Relaxed structures: In4Al4P3As5

One point defect at a time was put into In4Al4P3As5: As-on-Al antisite (next to 2 As and 2 P); P-on-As antisite (site 2 of 5); In vacancy (site 4 of 4). The perfect cell has 32 atoms. Its lattice was held, and the atoms relaxed.

A neutral As-on-Al antisite (next to 2 As and 2 P) in In4Al4P3As5 (Cm), 32-atom cell, relaxed in r2SCAN:
32
Lattice="-6.8005 2.0499 0.0097 0 8.1995 0 -4.3077 -2.0499 -14.0441" pbc="T T T"
As -10.602 2.053 -12.97
Al -10.609 6.153 -12.968
As -8.077 2.036 -12.48
As -8.182 6.134 -12.535
In -7.481 -0.052 -11.049
In -7.48 4.122 -11.037
As -4.88 4.096 -10.777
As -4.885 -0.038 -10.677
In -4.303 2.07 -9.255
In -4.281 6.09 -9.217
As -8.564 4.102 -8.652
As -8.538 8.189 -8.645
Al -8.006 2.053 -7.413
Al -8.004 6.14 -7.397
As -5.628 2.069 -6.996
As -5.627 6.13 -6.97
In -4.938 8.209 -5.57
In -4.944 4.093 -5.504
As -2.345 0.005 -5.273
As -2.344 4.098 -5.253
In -1.741 2.045 -3.773
In -1.744 6.159 -3.781
P -6.034 8.223 -3.271
P -6.042 4.101 -3.197
Al -5.503 2.038 -2.068
Al -5.534 6.189 -2.094
P -3.132 2.053 -1.614
P -3.177 6.165 -1.649
Al -2.494 4.134 -0.545
Al -2.489 8.185 -0.522
P -0.142 4.265 -0.189
P -0.12 8.082 -0.151

A neutral As-on-Al antisite (next to 2 As and 2 P) in In4Al4P3As5 (Cm), 32-atom cell, relaxed in PBEsol:
32
Lattice="-6.7853 2.0464 0.0089 0 8.1858 0 -4.2996 -2.0464 -13.9874" pbc="T T T"
As -10.589 2.053 -12.931
Al -10.586 6.143 -12.917
As -8.164 6.126 -12.487
As -8.074 2.038 -12.438
In -7.473 -0.044 -11.012
In -7.469 4.116 -10.997
As -4.877 4.091 -10.731
As -4.885 -0.029 -10.643
In -4.299 2.067 -9.218
In -4.276 6.089 -9.188
As -8.551 4.096 -8.621
As -8.523 8.178 -8.616
Al -7.99 2.051 -7.383
Al -7.989 6.131 -7.37
As -5.612 2.064 -6.961
As -5.61 6.121 -6.942
In -4.932 4.088 -5.478
In -4.927 8.193 -5.541
As -2.342 0.003 -5.241
As -2.339 4.092 -5.223
In -1.732 2.041 -3.754
In -1.733 6.147 -3.758
P -6.02 8.204 -3.252
P -6.028 4.091 -3.183
Al -5.485 2.033 -2.061
Al -5.515 6.172 -2.085
P -3.12 2.047 -1.607
P -3.163 6.151 -1.642
Al -2.483 4.123 -0.546
Al -2.477 8.17 -0.525
P -0.135 4.242 -0.178
P -0.117 8.071 -0.151

A neutral P-on-As antisite (site 2 of 5) in In4Al4P3As5 (Cm), 32-atom cell, relaxed in r2SCAN:
32
Lattice="-6.8005 2.0499 0.0097 0 8.1995 0 -4.3077 -2.0499 -14.0441" pbc="T T T"
Al -10.596 2.048 -12.936
Al -10.593 6.151 -12.942
As -8.169 2.037 -12.504
As -8.169 6.163 -12.515
In -7.491 4.105 -11.062
In -7.509 -0.005 -11.007
As -4.899 -0.01 -10.754
As -4.887 4.109 -10.761
In -4.307 2.05 -9.272
In -4.26 6.149 -9.255
As -8.565 4.1 -8.66
P -8.573 8.2 -8.665
Al -8.031 2 -7.455
Al -8.026 6.199 -7.46
As -5.648 2.039 -7.007
As -5.639 6.16 -7.013
In -4.962 4.101 -5.558
In -4.944 8.198 -5.542
As -2.342 -0.011 -5.283
As -2.353 4.111 -5.295
In -1.738 2.055 -3.808
In -1.746 6.145 -3.778
P -6.031 4.102 -3.226
P -6.032 8.197 -3.218
Al -5.503 2.051 -2.057
Al -5.503 6.148 -2.051
P -3.121 2.052 -1.635
P -3.126 6.148 -1.607
Al -2.471 4.092 -0.497
Al -2.468 8.207 -0.504
P -0.083 4.098 -0.078
P -0.082 8.202 -0.084

A neutral P-on-As antisite (site 2 of 5) in In4Al4P3As5 (Cm), 32-atom cell, relaxed in PBEsol:
32
Lattice="-6.7853 2.0464 0.0089 0 8.1858 0 -4.2996 -2.0464 -13.9874" pbc="T T T"
Al -10.577 2.045 -12.89
Al -10.574 6.141 -12.897
As -8.153 2.033 -12.453
As -8.153 6.154 -12.466
In -7.496 -0.005 -10.963
In -7.478 4.099 -11.02
As -4.893 -0.01 -10.707
As -4.881 4.103 -10.715
In -4.298 2.046 -9.235
In -4.252 6.139 -9.217
As -8.547 4.093 -8.628
P -8.558 8.186 -8.636
Al -8.015 1.994 -7.427
Al -8.01 6.192 -7.432
As -5.632 2.035 -6.976
As -5.623 6.15 -6.981
In -4.953 4.094 -5.532
In -4.932 8.185 -5.514
As -2.338 -0.012 -5.254
As -2.35 4.105 -5.267
In -1.73 2.052 -3.791
In -1.739 6.134 -3.757
P -6.019 4.095 -3.213
P -6.021 8.183 -3.205
Al -5.489 2.048 -2.052
Al -5.489 6.138 -2.044
P -3.112 2.048 -1.631
P -3.118 6.138 -1.6
Al -2.463 4.084 -0.5
Al -2.459 8.194 -0.508
P -0.084 4.091 -0.08
P -0.082 8.188 -0.086

A neutral In vacancy (site 4 of 4) in In4Al4P3As5 (Cm), 32-atom cell, spin-polarized, relaxed in r2SCAN:
31
Lattice="-6.8005 2.0499 0.0097 0 8.1995 0 -4.3077 -2.0499 -14.0441" pbc="T T T"
Al -10.624 2.049 -12.975
Al -10.627 6.149 -12.979
As -8.192 2.068 -12.558
As -8.19 6.129 -12.566
In -7.51 -0.003 -11.082
In -7.522 4.101 -11.024
As -4.908 0.001 -10.784
As -4.909 4.099 -10.784
In -4.32 6.148 -9.255
In -4.326 2.051 -9.248
As -8.564 8.205 -8.671
As -8.583 4.097 -8.604
Al -8.047 2.026 -7.319
Al -8.075 6.177 -7.326
As -5.616 2.068 -6.967
As -5.658 6.136 -7.007
In -4.804 8.174 -5.59
In -4.797 4.131 -5.523
As -2.238 -0.3 -5.098
As -2.234 4.403 -5.096
In -1.771 2.05 -3.931
P -6.06 4.097 -3.271
P -5.89 8.197 -3.261
Al -5.532 2.073 -2.095
Al -5.574 6.123 -2.085
P -3.14 2.047 -1.701
P -3.23 6.149 -1.539
Al -2.491 4.071 -0.573
Al -2.476 8.226 -0.58
P -0.129 4.098 -0.104
P -0.105 8.2 -0.117

A neutral In vacancy (site 4 of 4) in In4Al4P3As5 (Cm), 32-atom cell, spin-polarized, relaxed in PBEsol (doubtful):
31
Lattice="-6.7853 2.0464 0.0089 0 8.1858 0 -4.2996 -2.0464 -13.9874" pbc="T T T"
Al -10.61 2.057 -12.96
Al -10.613 6.139 -12.95
As -8.172 2.08 -12.536
As -8.172 6.105 -12.529
In -7.488 0.003 -11.07
In -7.5 4.089 -10.97
As -4.887 0.003 -10.742
As -4.886 4.089 -10.726
In -4.295 2.04 -9.199
In -4.29 6.144 -9.211
As -8.515 8.193 -8.632
As -8.536 4.075 -8.523
Al -8.039 6.178 -7.257
Al -7.997 1.996 -7.222
As -5.605 6.147 -6.952
As -5.543 2.031 -6.897
In -4.774 4.127 -5.477
In -4.783 8.143 -5.433
As -2.185 -0.409 -4.963
As -2.205 4.445 -5.003
In -1.765 2.034 -3.893
P -6.05 4.104 -3.252
P -6.151 8.199 -3.311
Al -5.555 2.022 -2.138
Al -5.564 6.187 -2.12
P -3.166 2.046 -1.699
P -3.196 6.164 -1.71
Al -2.505 4.123 -0.647
Al -2.482 8.177 -0.632
P -0.117 0.003 -0.134
P -0.146 4.102 -0.133
